Relaxed structures: InAlBAs3

Films of InAlBAs3 with (11-20) faces were cut to different thicknesses. Each has the bulk's composition, and bare surfaces. Indices refer to the conventional cell of the ordered crystal (P3m1). The in-plane lattice was held at the bulk's, and all atoms relaxed.

The (11-20) surface of InAlBAs3 (P3m1), 3.9 Å film, relaxed in PBE (GPAW):
12
Lattice="9.8968 0 0 0 6.8215 0 0 0 14.9688" pbc="T T F"
As 4.476 0.856 5.983
As 7.763 3.398 6.249
As 0.568 5.421 6.867
Al 6.619 1.393 7.119
B 9.573 3.565 7.209
In 3.164 5.832 7.367
In 3.164 2.421 7.602
B 9.573 0.154 7.76
Al 6.619 4.803 7.85
As 0.568 2.011 8.102
As 7.763 6.809 8.72
As 4.476 4.267 8.986

The (11-20) surface of InAlBAs3 (P3m1), 5.9 Å film, relaxed in PBE (GPAW):
18
Lattice="9.8968 0 0 0 6.8215 0 0 0 16.9376" pbc="T T F"
As 4.215 1.357 5.975
As 7.8 3.401 6.21
In 3.3 5.868 6.723
Al 6.559 1.405 6.807
As 0.594 5.4 7.203
B 9.369 3.567 7.572
B 9.623 0.079 8.469
As 0.596 2.007 8.469
In 3.318 2.041 8.469
Al 7.144 4.197 8.469
As 4.579 4.385 8.469
As 7.56 6.688 8.469
B 9.369 3.567 9.366
As 0.594 5.4 9.735
Al 6.559 1.405 10.13
In 3.3 5.868 10.214
As 7.8 3.401 10.728
As 4.215 1.357 10.962

The (11-20) surface of InAlBAs3 (P3m1), 7.9 Å film, relaxed in PBE (GPAW):
24
Lattice="9.8968 0 0 0 6.8215 0 0 0 18.9065" pbc="T T F"
As 4.307 1.227 5.86
As 7.832 3.432 6.24
Al 6.596 1.36 6.848
As 0.372 5.553 6.814
In 3.047 5.924 6.785
B 9.607 3.559 7.259
In 3.295 2.14 8.188
Al 6.857 4.425 8.306
As 0.563 2.168 8.548
As 4.386 4.484 8.492
As 7.679 6.737 8.529
B 9.79 6.741 8.567
B 9.79 3.331 10.34
As 4.386 1.073 10.415
As 7.679 3.327 10.378
As 0.563 5.579 10.358
Al 6.857 1.015 10.6
In 3.295 5.55 10.718
B 9.607 0.148 11.647
As 0.372 2.142 12.093
In 3.047 2.513 12.122
Al 6.596 4.771 12.059
As 7.832 0.021 12.666
As 4.307 4.638 13.047
